Relaxed structures: Ta3Nb2CrC6

One point defect at a time was put into Ta3Nb2CrC6: Ta-on-Nb antisite (site 2 of 2); Cr-on-Ta antisite (site 2 of 3). The perfect cell has 48 atoms. Its lattice was held, and the atoms relaxed.

A neutral Ta-on-Nb antisite (site 2 of 2) in Ta3Nb2CrC6 (P3m1), 48-atom cell, spin-polarized, relaxed in r2SCAN:
{"group": "P3m1", "cell": {"a": 6.297, "c": 15.172}, "sites": [["C", "1a", 0, 0, 0.0907], ["C", "1a", 0, 0, 0.5796], ["C", "1b", "1/3", "2/3", 0.4102], ["C", "1b", "1/3", "2/3", 0.9244], ["C", "1c", "2/3", "1/3", 0.2433], ["C", "1c", "2/3", "1/3", 0.7519], ["C", "3d", 0.1654, 0.3308, 0.7525], ["C", "3d", 0.1667, 0.3333, 0.2431], ["C", "3d", 0.3312, 0.1656, 0.924], ["C", "3d", 0.3333, 0.1667, 0.4102], ["C", "3d", 0.5, 0.0001, 0.5796], ["C", "3d", 0.5002, 0.0004, 0.0905], ["Cr", "1b", "1/3", "2/3", 0.1667], ["Cr", "3d", 0.3337, 0.1668, 0.1668], ["Nb", "1b", "1/3", "2/3", 0.6673], ["Nb", "3d", 0.3342, 0.1671, 0.6665], ["Nb", "3d", 0.5, 0, 0.8364], ["Ta", "1a", 0, 0, 0.3235], ["Ta", "1a", 0, 0, 0.837], ["Ta", "1c", "2/3", "1/3", 0.0092], ["Ta", "1c", "2/3", "1/3", 0.4963], ["Ta", "3d", 0.0001, 0.5001, 0.3233], ["Ta", "3d", 0.1668, 0.3337, 0.0103], ["Ta", "3d", 0.1669, 0.3339, 0.4967]]}

A neutral Ta-on-Nb antisite (site 2 of 2) in Ta3Nb2CrC6 (P3m1), 48-atom cell, spin-polarized, relaxed in PBEsol:
{"group": "P3m1", "cell": {"a": 6.25, "c": 14.995}, "sites": [["C", "1a", 0, 0, 0.0945], ["C", "1a", 0, 0, 0.5795], ["C", "1b", "1/3", "2/3", 0.4084], ["C", "1b", "1/3", "2/3", 0.926], ["C", "1c", "2/3", "1/3", 0.239], ["C", "1c", "2/3", "1/3", 0.7525], ["C", "3d", 0, 0.5, 0.5795], ["C", "3d", 0.1657, 0.3315, 0.753], ["C", "3d", 0.1667, 0.3334, 0.2389], ["C", "3d", 0.3317, 0.1658, 0.9256], ["C", "3d", 0.3332, 0.1666, 0.4085], ["C", "3d", 0.5002, 0.0005, 0.0944], ["Cr", "1b", "1/3", "2/3", 0.1675], ["Cr", "3d", 0.3336, 0.1668, 0.1669], ["Nb", "1b", "1/3", "2/3", 0.6672], ["Nb", "3d", 0.0001, 0.5001, 0.8375], ["Nb", "3d", 0.3338, 0.1669, 0.6666], ["Ta", "1a", 0, 0, 0.321], ["Ta", "1a", 0, 0, 0.838], ["Ta", "1c", "2/3", "1/3", 0.0113], ["Ta", "1c", "2/3", "1/3", 0.4955], ["Ta", "3d", 0, 0.5, 0.3212], ["Ta", "3d", 0.1668, 0.3336, 0.4955], ["Ta", "3d", 0.1669, 0.3338, 0.0123]]}

A neutral Cr-on-Ta antisite (site 2 of 3) in Ta3Nb2CrC6 (P3m1), 48-atom cell, spin-polarized, relaxed in r2SCAN:
{"group": "P3m1", "cell": {"a": 6.297, "c": 15.172}, "sites": [["C", "1a", 0, 0, 0.0908], ["C", "1a", 0, 0, 0.579], ["C", "1b", "1/3", "2/3", 0.4098], ["C", "1b", "1/3", "2/3", 0.9241], ["C", "1c", "2/3", "1/3", 0.2426], ["C", "1c", "2/3", "1/3", 0.7516], ["C", "3d", 0.0012, 0.5006, 0.0907], ["C", "3d", 0.1638, 0.3276, 0.2453], ["C", "3d", 0.1668, 0.3335, 0.7517], ["C", "3d", 0.3328, 0.1664, 0.4103], ["C", "3d", 0.3337, 0.1668, 0.9242], ["C", "3d", 0.5002, 0.0004, 0.5787], ["Cr", "1a", 0, 0, 0.3321], ["Cr", "1b", "1/3", "2/3", 0.1638], ["Cr", "3d", 0.3337, 0.1668, 0.1681], ["Nb", "1a", 0, 0, 0.8374], ["Nb", "1b", "1/3", "2/3", 0.6648], ["Nb", "3d", 0.0008, 0.5004, 0.8363], ["Nb", "3d", 0.3322, 0.1661, 0.6665], ["Ta", "1c", "2/3", "1/3", 0.0093], ["Ta", "1c", "2/3", "1/3", 0.497], ["Ta", "3d", 0.0029, 0.5015, 0.322], ["Ta", "3d", 0.1658, 0.3315, 0.4953], ["Ta", "3d", 0.1663, 0.3327, 0.0101]]}

A neutral Cr-on-Ta antisite (site 2 of 3) in Ta3Nb2CrC6 (P3m1), 48-atom cell, spin-polarized, relaxed in PBEsol:
{"group": "P3m1", "cell": {"a": 6.25, "c": 14.995}, "sites": [["C", "1a", 0, 0, 0.0933], ["C", "1a", 0, 0, 0.578], ["C", "1b", "1/3", "2/3", 0.4073], ["C", "1b", "1/3", "2/3", 0.9258], ["C", "1c", "2/3", "1/3", 0.2365], ["C", "1c", "2/3", "1/3", 0.7518], ["C", "3d", 0.0043, 0.5021, 0.0969], ["C", "3d", 0.16, 0.3201, 0.2432], ["C", "3d", 0.1669, 0.3338, 0.7521], ["C", "3d", 0.3316, 0.1658, 0.4066], ["C", "3d", 0.3359, 0.1679, 0.9261], ["C", "3d", 0.5006, 0.0012, 0.578], ["Cr", "1a", 0, 0, 0.3355], ["Cr", "1b", "1/3", "2/3", 0.1567], ["Cr", "3d", 0.3104, 0.1552, 0.1709], ["Nb", "1a", 0, 0, 0.8353], ["Nb", "1b", "1/3", "2/3", 0.6673], ["Nb", "3d", 0.0009, 0.5004, 0.8373], ["Nb", "3d", 0.3301, 0.165, 0.6663], ["Ta", "1c", "2/3", "1/3", 0.0181], ["Ta", "1c", "2/3", "1/3", 0.4921], ["Ta", "3d", 0.0018, 0.5009, 0.3196], ["Ta", "3d", 0.1651, 0.3302, 0.4933], ["Ta", "3d", 0.1664, 0.3328, 0.0105]]}
